Relaxed structures: MgZn4S3Te2

Films of MgZn4S3Te2 with (11-20) faces were cut to different thicknesses. Each has the bulk's composition, and bare surfaces. Indices refer to the conventional cell of the ordered crystal (R3m). The in-plane lattice was held at the bulk's, and all atoms relaxed.

MgZn4S3Te2 (R3m), relaxed in HSE06:
{"group": "R3m", "cell": {"a": 4.061, "c": 50.625}, "sites": [["Mg", "3a", 0, 0, 0.1325], ["S", "3a", 0, 0, 0.2235], ["S", "3a", 0, 0, 0.6765], ["S", "3a", 0, 0, 0.95], ["Te", "3a", 0, 0, 0.0776], ["Te", "3a", 0, 0, 0.4911], ["Zn", "3a", 0, 0, 0.2699], ["Zn", "3a", 0, 0, 0.5433], ["Zn", "3a", 0, 0, 0.7226], ["Zn", "3a", 0, 0, 0.9964]]}

The (11-20) surface of MgZn4S3Te2 (R3m), 4.0 Å film, relaxed in HSE06:
20
Lattice="17.0368 -0.0132 0 -0.9627 6.968 0 0 0 15.0082" pbc="T T F"
Te 8.018 6.942 5.974
Te 12.417 2.915 6.057
S 5.403 2.057 6.558
S 1.943 3.748 6.571
S 15.466 5.402 6.653
Zn 6.671 0.245 7.135
Mg 9.952 2.251 7.063
Zn 3.232 1.995 7.239
Zn -0.236 3.662 7.199
Zn 13.326 4.98 7.311
Zn 13.808 1.496 7.696
Zn 0.245 0.178 7.808
Zn 2.751 5.479 7.769
Zn 6.19 3.729 7.872
Mg 9.471 5.735 7.945
S 2.424 0.264 8.436
S 15.947 1.918 8.355
S 4.921 5.541 8.449
Te 8.499 3.458 9.033
Te 11.935 6.399 8.951

The (11-20) surface of MgZn4S3Te2 (R3m), 4.0 Å film, relaxed in PBEsol:
20
Lattice="16.9045 -0.0001 0 -0.9499 6.8754 0 0 0 15.0082" pbc="T T F"
Te 7.927 6.842 5.947
Te 12.327 2.903 6.065
S 5.356 2.034 6.547
S 1.934 3.708 6.562
S 15.359 5.342 6.644
Zn 6.61 0.24 7.141
Mg 9.876 2.203 7.099
Zn 3.212 1.978 7.247
Zn -0.218 3.614 7.212
Zn 13.241 4.939 7.323
Zn 13.716 1.502 7.683
Zn 0.257 0.176 7.795
Zn 2.737 5.416 7.761
Zn 6.135 3.678 7.867
Mg 9.401 5.641 7.909
S 2.409 0.27 8.446
S 15.834 1.904 8.362
S 4.881 5.472 8.462
Te 11.853 6.341 8.942
Te 8.403 3.404 9.061

The (11-20) surface of MgZn4S3Te2 (R3m), 4.0 Å film, relaxed in r2SCAN:
20
Lattice="16.9624 -0.0125 0 -0.9582 6.9359 0 0 0 15.0082" pbc="T T F"
Te 7.966 6.89 5.966
Te 12.37 2.913 6.062
S 5.375 2.041 6.561
S 1.937 3.736 6.576
S 15.406 5.385 6.661
Zn 6.634 0.235 7.136
Mg 9.902 2.228 7.059
Zn 3.219 1.993 7.245
Zn -0.227 3.655 7.205
Zn 13.278 4.966 7.317
Zn 13.757 1.498 7.69
Zn 0.252 0.187 7.802
Zn 2.74 5.461 7.763
Zn 6.155 3.703 7.872
Mg 9.423 5.696 7.949
S 15.885 1.917 8.346
S 2.416 0.268 8.432
S 4.896 5.509 8.447
Te 11.892 6.381 8.946
Te 8.445 3.422 9.042

The (11-20) surface of MgZn4S3Te2 (R3m), 6.0 Å film, relaxed in HSE06:
30
Lattice="17.0368 -0.0132 0 -0.9627 6.968 0 0 0 17.0117" pbc="T T F"
Te 8.012 6.812 5.993
Te 12.738 2.681 6.075
S 5.359 2.043 6.538
Mg 10.07 2.274 6.497
S 2.005 3.876 6.561
S 15.604 5.662 6.564
Zn 13.451 5.012 6.83
Zn 6.578 0.151 6.919
Zn 3.137 1.95 7.006
Zn -0.217 3.792 6.996
S 2.4 0.318 8.506
Zn 13.615 1.938 8.506
S 16.02 2.16 8.506
Zn 5.922 3.213 8.506
Te 8.616 3.425 8.506
Zn 2.587 5.122 8.506
S 4.945 5.494 8.506
Mg 9.044 6.115 8.506
Te 11.939 6.339 8.506
Zn -0.945 6.929 8.506
Zn 3.137 1.95 10.005
Zn -0.217 3.792 10.015
Zn 6.578 0.151 10.092
Zn 13.451 5.012 10.181
S 2.005 3.876 10.45
S 15.604 5.662 10.447
S 5.359 2.043 10.473
Mg 10.07 2.274 10.514
Te 12.738 2.681 10.936
Te 8.012 6.812 11.018

The (11-20) surface of MgZn4S3Te2 (R3m), 6.0 Å film, relaxed in PBEsol:
30
Lattice="16.9045 -0.0001 0 -0.9499 6.8754 0 0 0 17.0117" pbc="T T F"
Te 7.922 6.716 5.986
Te 12.674 2.632 6.09
S 5.313 2.038 6.544
Mg 9.998 2.256 6.513
S 1.997 3.839 6.569
S 15.493 5.595 6.579
Zn 13.371 4.928 6.893
Zn 6.524 0.174 6.966
Zn 3.121 1.944 7.06
Zn -0.197 3.745 7.051
S 2.377 0.304 8.505
Zn 13.523 1.933 8.505
S 15.903 2.117 8.505
Zn 5.85 3.177 8.506
Te 8.514 3.386 8.506
Zn 2.561 5.054 8.506
S 4.895 5.42 8.506
Mg 8.949 6.072 8.506
Te 11.849 6.271 8.506
Zn -0.926 6.821 8.505
Zn 6.524 0.174 10.046
Zn 3.121 1.943 9.951
Zn -0.197 3.745 9.959
Zn 13.371 4.928 10.118
S 1.996 3.839 10.441
S 15.493 5.595 10.431
S 5.313 2.038 10.468
Mg 10 2.255 10.498
Te 12.675 2.632 10.92
Te 7.922 6.716 11.025

The (11-20) surface of MgZn4S3Te2 (R3m), 6.0 Å film, relaxed in r2SCAN:
30
Lattice="16.9624 -0.0125 0 -0.9582 6.9359 0 0 0 17.0117" pbc="T T F"
Te 7.956 6.775 5.988
Te 12.697 2.672 6.079
S 5.331 2.033 6.546
Mg 10.021 2.268 6.487
S 1.997 3.859 6.569
S 15.543 5.636 6.576
Zn 6.543 0.155 6.945
Zn 13.408 4.98 6.862
Zn 3.126 1.952 7.037
Zn -0.209 3.781 7.027
S 2.391 0.311 8.505
Zn 13.561 1.936 8.505
S 15.954 2.141 8.505
Zn 5.886 3.195 8.506
Te 8.567 3.402 8.506
Zn 2.571 5.097 8.506
S 4.914 5.461 8.506
Mg 8.995 6.089 8.506
Te 11.891 6.316 8.505
Zn -0.933 6.896 8.505
Zn 3.126 1.952 9.974
Zn -0.209 3.78 9.983
Zn 6.543 0.155 10.067
Zn 13.408 4.98 10.148
S 1.997 3.859 10.442
S 15.543 5.636 10.434
S 5.33 2.033 10.466
Mg 10.021 2.268 10.525
Te 12.697 2.672 10.931
Te 7.957 6.775 11.023

The (11-20) surface of MgZn4S3Te2 (R3m), 8.0 Å film, relaxed in HSE06:
40
Lattice="17.0368 -0.0132 0 -0.9627 6.968 0 0 0 19.0153" pbc="T T F"
Te 7.957 6.887 5.822
Te 12.736 2.752 5.893
Mg 10.087 2.286 6.46
S 5.345 2.006 6.597
S 2.029 3.829 6.601
S 15.656 5.616 6.631
Zn 13.498 4.981 6.896
Zn 6.622 0.158 7.02
Zn -0.163 3.77 7.143
Zn 3.153 1.936 7.184
Zn 13.653 1.913 8.229
Mg 9.209 6.104 8.156
Zn 5.95 3.276 8.436
Te 8.621 3.469 8.434
Zn 2.597 5.145 8.437
S 16.014 2.135 8.539
Te 12.011 6.351 8.515
Zn -0.919 6.936 8.489
S 2.416 0.311 8.626
S 4.948 5.5 8.554
S 1.935 3.795 10.388
S 5.429 2.016 10.461
Te 12.492 2.867 10.5
Zn -0.437 3.452 10.525
S 15.533 5.619 10.476
Zn 3.079 1.661 10.578
Zn 5.469 6.76 10.578
Te 8.139 6.953 10.58
Zn 13.171 5.397 10.786
Mg 9.69 2.62 10.858
Zn 2.672 5.42 11.831
Zn 0.319 0.287 11.872
Zn 6.141 3.642 11.995
Zn 13.979 1.497 12.118
S 2.511 0.345 12.414
S 16.138 2.132 12.383
S 4.863 5.489 12.418
Mg 9.606 5.77 12.555
Te 12.255 6.236 13.122
Te 8.438 3.403 13.192

The (11-20) surface of MgZn4S3Te2 (R3m), 8.0 Å film, relaxed in PBEsol:
40
Lattice="16.9045 -0.0001 0 -0.9499 6.8754 0 0 0 19.0153" pbc="T T F"
Te 7.867 6.796 5.816
Te 12.669 2.713 5.907
Mg 10.019 2.266 6.489
S 5.297 1.996 6.62
S 2.022 3.79 6.627
S 15.544 5.551 6.67
Zn 13.417 4.895 6.971
Zn 6.574 0.175 7.069
Zn 3.135 1.927 7.244
Zn -0.14 3.724 7.202
Mg 9.136 6.048 8.145
Zn 13.559 1.91 8.235
S 15.897 2.103 8.549
Zn 5.884 3.239 8.461
Te 8.526 3.426 8.454
Zn 2.574 5.077 8.46
Te 11.932 6.281 8.541
Zn -0.902 6.833 8.518
S 2.394 0.302 8.644
S 4.9 5.431 8.567
S 5.375 1.994 10.449
S 1.919 3.738 10.369
Te 12.407 2.843 10.473
Zn -0.428 3.394 10.496
S 15.422 5.54 10.465
Zn 3.049 1.638 10.555
Zn 5.409 6.677 10.554
Te 8.051 6.863 10.561
Zn 13.084 5.348 10.78
Mg 9.611 2.611 10.87
Zn 0.335 0.288 11.811
Zn 2.663 5.366 11.768
Zn 6.099 3.612 11.947
Zn 13.891 1.457 12.044
S 16.018 2.114 12.346
S 2.497 0.353 12.39
S 4.825 5.433 12.394
Mg 9.544 5.703 12.525
Te 12.194 6.151 13.107
Te 8.341 3.359 13.197

The (11-20) surface of MgZn4S3Te2 (R3m), 8.0 Å film, relaxed in r2SCAN:
40
Lattice="16.9624 -0.0125 0 -0.9582 6.9359 0 0 0 19.0153" pbc="T T F"
Te 7.903 6.848 5.818
Te 12.696 2.743 5.899
Mg 10.038 2.28 6.447
S 5.316 1.995 6.613
S 2.023 3.814 6.618
S 15.595 5.592 6.656
Zn 13.454 4.95 6.929
Zn 6.589 0.159 7.041
Zn 3.139 1.937 7.216
Zn -0.153 3.76 7.174
Zn 13.597 1.915 8.236
Mg 9.165 6.077 8.155
Zn 5.917 3.257 8.447
Te 8.574 3.446 8.433
Zn 2.582 5.121 8.447
S 15.949 2.121 8.542
Te 11.965 6.33 8.516
Zn -0.91 6.903 8.505
S 2.407 0.307 8.634
S 4.919 5.47 8.559
S 1.927 3.775 10.38
S 5.398 2.002 10.456
Te 12.444 2.862 10.499
Zn -0.43 3.435 10.51
S 15.47 5.589 10.473
Zn 3.061 1.652 10.567
Zn 5.437 6.725 10.567
Te 8.095 6.914 10.581
Zn 13.117 5.383 10.779
Mg 9.644 2.609 10.86
Zn 0.326 0.292 11.84
Zn 2.661 5.405 11.798
Zn 6.11 3.626 11.974
Zn 13.933 1.482 12.086
S 2.502 0.347 12.396
S 16.074 2.124 12.359
S 4.838 5.462 12.401
Mg 9.559 5.747 12.568
Te 12.217 6.211 13.115
Te 8.381 3.38 13.197
